Monoclinic Al3B5N6Sb2 from first principles

The starting structure is that of BN (P6_3/mmc), with 3/8 of the B replaced by Al and 1/4 of the N replaced by Sb in one ordered arrangement.

Method
VASP relaxed the cell in r2SCAN+rVV10, with PBE PAW potentials (B, N, Al, Sb), a 520 eV cutoff, Gaussian smearing of 0.1 eV.

Computing times, on virtual CPUs of a shared Intel Xeon server
Method | k-points | One run
r2SCAN+rVV10 (VASP) | 7×6×5 | 4.4 min on 8 CPUs
HSE06 (VASP) | 8×6×6 | 1.8 h on 16 CPUs
One run is the wall time to compute the 16-atom cell from scratch, at fixed geometry with those k-points, plus any analysis of its bands, orbitals and charges, which differs between methods. HSE06 (VASP) takes its exact exchange from every second k-point along each axis.

A machine-learned potential finds that this structure, once disturbed, distorts and gains at least 189 meV per atom.

Properties
Property | r2SCAN+rVV10
Formation energy (eV/atom) | −0.346
Volume per atom (Å³) | 13.15

It has no band gap in r2SCAN+rVV10.

Structure
The crystal is monoclinic (Pm). Its primitive cell in POSCAR format:
Al3B5N6Sb2
1.0
5.0222 0 0.0487
0 6.2004 0
0.0498 0 6.7547
B N Al Sb
5 6 3 2
Direct
0.0121 0.5 0.0468
0.0366 0 0.0756
0.0163 0 0.4377
0.6246 0.5 0.8549
0.499 0.5 0.227
0.7114 0.5 0.0473
0.8711 0 0.25
0.6178 0.5 0.4089
0.2895 0 0.4744
0.3065 0 0.0376
0.1936 0.5 0.2056
0.9697 0.5 0.4259
0.319 0 0.757
0.5066 0 0.259
0.8047 0 0.7443
0.2213 0.5 0.748